Relaxed structures: PtSi

The outermost plane of Si on both faces of a (110) film of PtSi was replaced by Al or Ge. The film has 20 atoms in its cell. They relaxed, at the in-plane lattice that an earlier step gave it.

A (110) film of PtSi, about 8 Å thick, relaxed in PBEsol:
20
Lattice="6.642 0 0 0 5.9255 0 0 0 20.1295" pbc="T T F"
Si 6.245 0.148 6.706
Pt 5.138 4.133 7.256
Pt 1.536 1.282 7.359
Si 0.738 3.47 7.6
Si 3.419 2.561 7.864
Pt 5.693 1.796 8.602
Pt 2.533 4.777 8.57
Si 4.909 5.487 9.13
Si 0.929 0.487 9.567
Pt 3.353 1.197 10.062
Pt 0.166 4.16 10.067
Si 2.59 3.45 10.563
Si 5.253 2.525 11
Pt 4.468 4.759 11.528
Pt 0.986 1.814 11.56
Si 0.1 5.523 12.266
Si 2.782 0.507 12.529
Pt 1.984 4.245 12.771
Pt 5.023 1.17 12.873
Si 3.916 3.111 13.423

A (110) film of PtSi, about 8 Å thick, with Al for the outermost Si, relaxed in PBEsol:
20
Lattice="6.642 0 0 0 5.9255 0 0 0 19.7174" pbc="T T F"
Al 6.236 0.235 6.463
Pt 5.175 4.101 6.996
Pt 1.607 1.298 7.283
Si 0.758 3.48 7.367
Si 3.513 2.549 7.636
Pt 2.562 4.759 8.33
Pt 5.755 1.801 8.464
Si 4.92 5.473 8.872
Si 0.942 0.448 9.42
Pt 3.345 1.193 9.826
Pt 0.175 4.156 9.892
Si 2.577 3.411 10.297
Si 5.241 2.51 10.845
Pt 4.407 4.764 11.253
Pt 0.958 1.796 11.387
Si 0.006 5.512 12.081
Si 2.762 0.518 12.35
Pt 1.913 4.261 12.434
Pt 4.986 1.138 12.722
Al 3.926 3.198 13.255

A (110) film of PtSi, about 8 Å thick, with Ge for the outermost Si, relaxed in PBEsol:
20
Lattice="6.642 0 0 0 5.9255 0 0 0 19.7174" pbc="T T F"
Ge 6.449 5.872 6.118
Pt 5.067 4.134 7.048
Pt 1.497 1.296 7.154
Si 0.674 3.461 7.433
Si 3.39 2.565 7.661
Pt 2.495 4.78 8.353
Pt 5.692 1.857 8.518
Si 4.926 5.535 8.872
Si 0.908 0.522 9.352
Pt 3.322 1.242 9.808
Pt 0.198 4.204 9.909
Si 2.611 3.484 10.365
Si 5.235 2.572 10.845
Pt 4.47 4.82 11.2
Pt 1.024 1.817 11.365
Si 0.13 5.528 12.057
Si 2.846 0.499 12.284
Pt 2.023 4.259 12.564
Pt 5.094 1.171 12.67
Ge 3.712 2.909 13.599
